Crystal record: HfZr2NbSe8 (P2/m)

HfZr2NbSe8 was built from HfZr2TaSe8 (P2/m; itself made from HfSe2 by substitution) by replacing Ta by Nb.

The geometry is from rev-vdW-DF2 (VASP, 500 eV cutoff) under symmetry constraints. Single-point runs followed with r2SCAN+rVV10 (VASP).

Computing times, on virtual CPUs of a shared Intel Xeon server
Method | k-points | One run
rev-vdW-DF2 (VASP) | 5×9×3 | 2.4 min on 8 CPUs
r2SCAN+rVV10 (VASP) | 5×9×3 | 9.3 min on 2 CPUs
One run is the wall time to compute the 12-atom cell from scratch, at fixed geometry with those k-points, plus any analysis of its bands, orbitals and charges, which differs between methods.

The density of states is a broadened average over interpolated bands, and can be 20% or more from the value at the Fermi level itself.

data_HfZr2NbSe8
_symmetry_space_group_name_H-M 'P2/m'
_symmetry_Int_Tables_number 10
_cell_length_a 6.376
_cell_length_b 3.675
_cell_length_c 12.312
_cell_angle_alpha 90
_cell_angle_beta 90.04
_cell_angle_gamma 90
loop_
_atom_site_label
_atom_site_fract_x
_atom_site_fract_y
_atom_site_fract_z
Se1 0.1586 0.5 0.3697
Se2 0.3358 0 0.1314
Se3 0.8308 0.5 0.1319
Se4 0.3251 0 0.6316
Zr1 0 0 0
Zr2 0.5 0.5 0.5
Hf1 0.5 0.5 0
Nb1 0 0 0.5

Property | rev-vdW-DF2 | r2SCAN+rVV10
Formation energy (eV/atom) | −1.209 | n/a
Volume per atom (Å³) | 24.04 | n/a
Density of states within 0.4 eV of E_F (states/eV per atom) | 0.34 | 0.30

It has no band gap in rev-vdW-DF2, and the states at the Fermi level are mainly Nb d, Se p and Zr d.